Relaxed structures: MgZn6O7

One point defect at a time was put into MgZn6O7: O vacancy (site 5 of 7); Mg-on-Zn antisite (site 5 of 6); H interstitial. The perfect cell has 42 atoms. Its lattice was held, and the atoms relaxed.

MgZn6O7 (R3m), relaxed in r2SCAN+D3(BJ):
{"group": "R3m", "cell": {"a": 3.212, "c": 54.954}, "sites": [["Mg", "3a", 0, 0, 0.1433], ["O", "3a", 0, 0, 0.1075], ["O", "3a", 0, 0, 0.2499], ["O", "3a", 0, 0, 0.3929], ["O", "3a", 0, 0, 0.5356], ["O", "3a", 0, 0, 0.6786], ["O", "3a", 0, 0, 0.8212], ["O", "3a", 0, 0, 0.9643], ["Zn", "3a", 0, 0, 0], ["Zn", "3a", 0, 0, 0.2857], ["Zn", "3a", 0, 0, 0.4286], ["Zn", "3a", 0, 0, 0.5714], ["Zn", "3a", 0, 0, 0.7143], ["Zn", "3a", 0, 0, 0.8569]]}

A neutral O vacancy (site 5 of 7) in MgZn6O7 (R3m), 42-atom cell, relaxed in r2SCAN:
41
Lattice="4.8327 2.7901 0 4.8327 -2.7901 0 0 1.8601 -18.377" pbc="T T T"
Zn 4.836 -0.928 -18.346
Zn 3.222 1.857 -18.346
Zn 6.44 1.862 -18.346
O 4.845 -0.923 -16.364
O 3.222 1.846 -16.364
O 6.431 1.867 -16.364
Zn 3.222 -0.021 -15.687
Zn 6.462 0.011 -15.687
Zn 4.814 2.801 -15.687
O 3.222 -0.051 -13.704
O 6.488 0.026 -13.704
O 4.788 2.816 -13.704
Zn 1.611 0.93 -13.107
Zn 4.833 0.93 -13.107
Zn 8.054 0.93 -12.827
O 1.611 0.93 -11.124
O 4.833 0.93 -11.124
Zn 4.701 -1.006 -10.579
Zn 6.575 1.784 -10.579
Zn 3.222 2.012 -10.579
O 4.816 -0.94 -8.602
O 3.222 1.88 -8.602
O 6.461 1.85 -8.602
Mg 3.222 0.012 -7.964
Mg 6.433 -0.006 -7.964
Mg 4.844 2.784 -7.964
O 3.222 0.004 -5.98
O 6.44 -0.002 -5.98
O 4.836 2.788 -5.98
Zn 1.611 0.93 -5.279
Zn 4.832 0.93 -5.279
Zn 8.054 0.93 -5.291
O 1.612 0.931 -3.301
O 4.832 0.931 -3.301
O 8.054 0.929 -3.309
Zn 4.831 -0.931 -2.629
Zn 3.222 1.862 -2.623
Zn 6.445 1.859 -2.629
O 4.832 -0.93 -0.649
O 3.222 1.861 -0.64
O 6.444 1.86 -0.649

A neutral O vacancy (site 5 of 7) in MgZn6O7 (R3m), 42-atom cell, relaxed in PBEsol:
41
Lattice="4.8313 2.7894 0 4.8313 -2.7894 0 0 1.8596 -18.3589" pbc="T T T"
Zn 4.835 -0.928 -18.326
Zn 3.221 1.856 -18.326
Zn 6.438 1.861 -18.326
O 4.844 -0.923 -16.345
O 3.221 1.845 -16.345
O 6.429 1.867 -16.345
Zn 3.221 -0.021 -15.67
Zn 6.46 0.011 -15.669
Zn 4.813 2.8 -15.669
O 3.221 -0.053 -13.688
O 6.487 0.026 -13.688
O 4.786 2.816 -13.688
Zn 1.61 0.93 -13.094
Zn 4.831 0.93 -13.094
Zn 8.052 0.93 -12.81
O 1.61 0.93 -11.114
O 4.831 0.93 -11.114
Zn 4.697 -1.008 -10.576
Zn 6.577 1.782 -10.576
Zn 3.221 2.015 -10.576
O 4.813 -0.94 -8.604
O 6.46 1.849 -8.604
O 3.221 1.88 -8.603
Mg 3.221 0.013 -7.962
Mg 6.431 -0.006 -7.962
Mg 4.843 2.783 -7.962
O 3.221 0.004 -5.97
O 6.438 -0.002 -5.97
O 4.835 2.788 -5.97
Zn 1.611 0.93 -5.272
Zn 4.831 0.93 -5.272
Zn 8.052 0.929 -5.284
O 1.612 0.931 -3.296
O 4.83 0.931 -3.296
O 8.052 0.929 -3.304
Zn 4.83 -0.931 -2.625
Zn 3.221 1.861 -2.619
Zn 6.443 1.859 -2.625
O 4.831 -0.93 -0.646
O 3.221 1.86 -0.637
O 6.442 1.859 -0.646

A neutral O vacancy (site 5 of 7) in MgZn6O7 (R3m), 42-atom cell, relaxed in r2SCAN+D3(BJ):
41
Lattice="4.8177 2.7815 0 4.8177 -2.7815 0 0 1.8544 -18.318" pbc="T T T"
Zn 4.821 -0.926 -18.285
Zn 3.212 1.851 -18.285
Zn 6.42 1.856 -18.285
O 4.831 -0.919 -16.309
O 3.212 1.839 -16.309
O 6.41 1.862 -16.309
Zn 3.212 -0.022 -15.633
Zn 6.443 0.011 -15.632
Zn 4.799 2.793 -15.632
O 3.212 -0.055 -13.655
O 6.471 0.027 -13.655
O 4.77 2.809 -13.655
Zn 1.606 0.927 -13.063
Zn 4.818 0.927 -13.063
Zn 8.03 0.927 -12.771
O 1.606 0.927 -11.085
O 4.818 0.927 -11.085
Zn 4.678 -1.008 -10.549
Zn 6.563 1.774 -10.549
Zn 3.212 2.015 -10.548
O 4.8 -0.938 -8.578
O 6.442 1.844 -8.578
O 3.212 1.875 -8.578
Mg 3.212 0.013 -7.942
Mg 6.412 -0.007 -7.942
Mg 4.83 2.775 -7.942
O 3.212 0.004 -5.965
O 6.42 -0.002 -5.965
O 4.822 2.78 -5.965
Zn 1.606 0.927 -5.265
Zn 4.817 0.927 -5.265
Zn 8.03 0.927 -5.278
O 1.607 0.928 -3.293
O 4.817 0.928 -3.293
O 8.03 0.926 -3.301
Zn 4.816 -0.928 -2.622
Zn 3.212 1.856 -2.615
Zn 6.425 1.853 -2.622
O 4.817 -0.927 -0.647
O 3.212 1.855 -0.637
O 6.424 1.854 -0.647

A neutral Mg-on-Zn antisite (site 5 of 6) in MgZn6O7 (R3m), 42-atom cell, relaxed in r2SCAN:
42
Lattice="4.8327 2.7901 0 4.8327 -2.7901 0 0 1.8601 -18.377" pbc="T T T"
O 4.831 -0.931 -16.405
O 3.222 1.862 -16.405
O 6.445 1.859 -16.405
Zn 3.222 0.006 -15.748
Zn 6.439 -0.003 -15.748
Zn 4.838 2.787 -15.748
O 3.222 -0.01 -13.776
O 6.452 0.005 -13.776
O 4.824 2.795 -13.776
Zn 1.611 0.93 -13.135
Zn 4.833 0.93 -13.135
Mg 8.054 0.93 -13.123
O 1.611 0.93 -11.156
O 4.833 0.93 -11.156
O 8.054 0.93 -11.162
Zn 4.829 -0.932 -10.488
Zn 3.222 1.864 -10.488
Zn 6.447 1.858 -10.488
O 4.833 -0.93 -8.517
O 3.222 1.86 -8.517
O 6.443 1.86 -8.517
Mg 3.222 0 -7.897
Mg 6.444 0 -7.897
Mg 4.833 2.79 -7.897
O 3.222 0 -5.925
O 6.444 0 -5.925
O 4.833 2.79 -5.925
Zn 1.611 0.93 -5.25
Zn 4.833 0.93 -5.25
Zn 8.054 0.93 -5.25
O 1.611 0.93 -3.281
O 4.833 0.93 -3.281
O 8.054 0.93 -3.281
Zn 4.833 -0.93 -2.626
Zn 3.222 1.86 -2.627
Zn 6.444 1.86 -2.626
O 4.833 -0.93 -0.654
O 3.222 1.86 -0.656
O 6.444 1.86 -0.654
Zn 3.222 0.001 0
Zn 6.444 0 0
Zn 4.832 2.79 0

A neutral Mg-on-Zn antisite (site 5 of 6) in MgZn6O7 (R3m), 42-atom cell, relaxed in PBEsol:
42
Lattice="4.8313 2.7894 0 4.8313 -2.7894 0 0 1.8596 -18.3589" pbc="T T T"
O 4.829 -0.931 -16.39
O 3.221 1.863 -16.39
O 6.444 1.858 -16.39
Zn 3.221 0.007 -15.735
Zn 6.436 -0.003 -15.735
Zn 4.837 2.786 -15.735
O 3.221 -0.004 -13.766
O 6.445 0.002 -13.766
O 4.828 2.791 -13.766
Zn 1.61 0.93 -13.124
Zn 4.831 0.93 -13.124
Mg 8.052 0.93 -13.112
O 1.61 0.93 -11.146
O 4.831 0.93 -11.146
O 8.052 0.93 -11.146
Zn 4.829 -0.931 -10.479
Zn 3.221 1.863 -10.479
Zn 6.445 1.858 -10.479
O 4.832 -0.929 -8.513
O 3.221 1.859 -8.513
O 6.441 1.86 -8.513
Mg 3.221 0 -7.89
Mg 6.442 0 -7.89
Mg 4.831 2.79 -7.89
O 3.221 0 -5.912
O 6.442 0 -5.912
O 4.831 2.789 -5.912
Zn 1.61 0.93 -5.242
Zn 4.831 0.93 -5.242
Zn 8.052 0.93 -5.242
O 1.61 0.93 -3.275
O 4.832 0.93 -3.275
O 8.052 0.93 -3.275
Zn 4.831 -0.93 -2.622
Zn 3.221 1.86 -2.624
Zn 6.442 1.86 -2.622
O 4.831 -0.93 -0.652
O 3.221 1.86 -0.654
O 6.442 1.86 -0.652
Zn 3.221 0.001 -0.001
Zn 6.442 0 -0.001
Zn 4.831 2.789 -0.001

A neutral Mg-on-Zn antisite (site 5 of 6) in MgZn6O7 (R3m), 42-atom cell, relaxed in r2SCAN+D3(BJ):
42
Lattice="4.8177 2.7815 0 4.8177 -2.7815 0 0 1.8544 -18.318" pbc="T T T"
O 4.816 -0.928 -16.352
O 3.212 1.856 -16.352
O 6.426 1.853 -16.352
Zn 3.212 0.005 -15.696
Zn 6.419 -0.003 -15.696
Zn 4.822 2.779 -15.696
O 3.212 -0.011 -13.731
O 6.433 0.005 -13.731
O 4.808 2.787 -13.731
Zn 1.606 0.927 -13.092
Zn 4.818 0.927 -13.092
Mg 8.03 0.927 -13.08
O 1.606 0.927 -11.119
O 4.818 0.927 -11.119
O 8.03 0.927 -11.126
Zn 4.814 -0.929 -10.453
Zn 3.212 1.858 -10.453
Zn 6.427 1.852 -10.453
O 4.818 -0.927 -8.488
O 3.212 1.854 -8.488
O 6.424 1.854 -8.488
Mg 3.212 0 -7.872
Mg 6.424 0 -7.872
Mg 4.818 2.782 -7.872
O 3.212 0 -5.907
O 6.424 0 -5.907
O 4.818 2.782 -5.907
Zn 1.606 0.927 -5.235
Zn 4.818 0.927 -5.235
Zn 8.03 0.927 -5.235
O 1.606 0.927 -3.271
O 4.818 0.927 -3.271
O 8.03 0.927 -3.271
Zn 4.818 -0.927 -2.619
Zn 3.212 1.854 -2.62
Zn 6.424 1.854 -2.619
O 4.818 -0.927 -0.652
O 3.212 1.854 -0.654
O 6.424 1.854 -0.652
Zn 3.212 0.001 0
Zn 6.424 0 0
Zn 4.817 2.781 0

A neutral H interstitial in MgZn6O7 (R3m), 42-atom cell, relaxed in r2SCAN:
43
Lattice="4.8327 2.7901 0 4.8327 -2.7901 0 0 1.8601 -18.377" pbc="T T T"
Zn 3.202 1.841 -18.33
Zn 6.418 1.845 -18.349
Zn 9.64 1.852 -18.33
O 4.832 -0.928 -16.387
O 3.224 1.857 -16.388
O 6.441 1.857 -16.401
Zn 3.217 -0.003 -15.739
Zn 6.445 0.001 -15.74
Zn 4.835 2.79 -15.741
O 3.243 0.013 -13.78
O 6.467 0.013 -13.78
O 4.857 2.802 -13.782
Zn 1.634 0.943 -13.146
Zn 4.855 0.943 -13.147
Zn 8.08 0.943 -13.15
O 1.656 0.955 -11.175
O 4.877 0.957 -11.177
O 8.104 0.959 -11.181
Zn 3.265 1.891 -10.552
Zn 6.492 1.882 -10.552
Zn 4.881 -0.902 -10.547
O 4.897 -0.892 -8.565
O 3.282 1.908 -8.573
O 6.515 1.889 -8.573
Mg 3.286 0.05 -8.008
Mg 6.504 0.035 -7.969
Mg 4.907 2.821 -8.008
O 3.301 0.074 -6.027
O 6.53 0.051 -5.976
O 4.936 2.823 -6.027
Zn 8.197 1.013 -5.51
Zn 1.691 0.963 -5.342
Zn 4.9 0.985 -5.342
H 7.011 0.327 -3.859
O 7.787 0.776 -3.46
O 4.861 0.917 -3.356
O 1.614 0.962 -3.356
Zn 4.933 -0.872 -2.586
Zn 3.28 1.711 -2.544
Zn 6.342 1.986 -2.544
O 4.798 -0.951 -0.678
O 3.202 1.845 -0.634
O 6.421 1.849 -0.634

A neutral H interstitial in MgZn6O7 (R3m), 42-atom cell, relaxed in PBEsol:
43
Lattice="4.8313 2.7894 0 4.8313 -2.7894 0 0 1.8596 -18.3589" pbc="T T T"
Zn 3.198 1.842 -18.313
Zn 6.415 1.843 -18.327
Zn 9.637 1.848 -18.313
O 4.83 -0.929 -16.372
O 3.222 1.856 -16.372
O 6.438 1.856 -16.383
Zn 3.216 -0.004 -15.725
Zn 6.442 -0.001 -15.724
Zn 4.832 2.788 -15.726
O 3.242 0.013 -13.767
O 6.464 0.013 -13.766
O 4.855 2.801 -13.768
Zn 1.633 0.942 -13.134
Zn 4.853 0.942 -13.135
Zn 8.077 0.942 -13.138
O 1.656 0.954 -11.165
O 4.875 0.958 -11.166
O 8.103 0.959 -11.171
Zn 4.881 -0.901 -10.536
Zn 3.264 1.892 -10.541
Zn 6.491 1.88 -10.542
O 4.9 -0.89 -8.559
O 3.282 1.91 -8.567
O 6.515 1.888 -8.567
Mg 6.505 0.037 -7.955
Mg 3.287 0.051 -8.003
Mg 4.908 2.822 -8.003
O 3.305 0.079 -6.016
O 6.534 0.055 -5.952
O 4.941 2.824 -6.016
Zn 8.208 1.021 -5.499
Zn 1.694 0.962 -5.333
Zn 4.9 0.988 -5.333
H 6.983 0.312 -3.903
O 7.76 0.762 -3.466
O 4.852 0.92 -3.349
O 1.613 0.955 -3.349
Zn 4.955 -0.858 -2.572
Zn 3.276 1.723 -2.542
Zn 6.35 1.976 -2.543
O 4.794 -0.952 -0.672
O 3.198 1.845 -0.632
O 6.418 1.846 -0.632

A neutral H interstitial in MgZn6O7 (R3m), 42-atom cell, relaxed in r2SCAN+D3(BJ):
43
Lattice="4.8177 2.7815 0 4.8177 -2.7815 0 0 1.8544 -18.318" pbc="T T T"
Zn 3.186 1.831 -18.272
Zn 6.387 1.833 -18.295
Zn 9.603 1.844 -18.272
O 6.417 1.849 -16.351
O 4.813 -0.926 -16.334
O 3.211 1.849 -16.335
Zn 3.202 -0.006 -15.69
Zn 6.422 -0.002 -15.69
Zn 4.817 2.779 -15.691
O 3.232 0.012 -13.736
O 6.446 0.013 -13.734
O 4.842 2.793 -13.737
Zn 1.628 0.94 -13.102
Zn 4.839 0.939 -13.104
Zn 8.054 0.939 -13.107
O 1.653 0.953 -11.138
O 4.863 0.955 -11.139
O 8.082 0.957 -11.144
Zn 4.869 -0.897 -10.51
Zn 3.257 1.887 -10.516
Zn 6.474 1.877 -10.516
O 4.887 -0.887 -8.535
O 3.276 1.905 -8.543
O 6.5 1.885 -8.543
Mg 3.28 0.052 -7.982
Mg 4.897 2.815 -7.982
Mg 6.489 0.038 -7.941
O 3.297 0.079 -6.009
O 6.518 0.055 -5.956
O 4.928 2.818 -6.009
Zn 8.179 1.015 -5.492
Zn 1.692 0.964 -5.326
Zn 4.891 0.985 -5.326
H 6.996 0.33 -3.845
O 7.773 0.779 -3.444
O 4.847 0.912 -3.347
O 1.608 0.961 -3.347
Zn 4.896 -0.882 -2.591
Zn 3.269 1.703 -2.535
Zn 6.32 1.981 -2.535
O 4.774 -0.953 -0.684
O 3.185 1.836 -0.63
O 6.394 1.839 -0.631
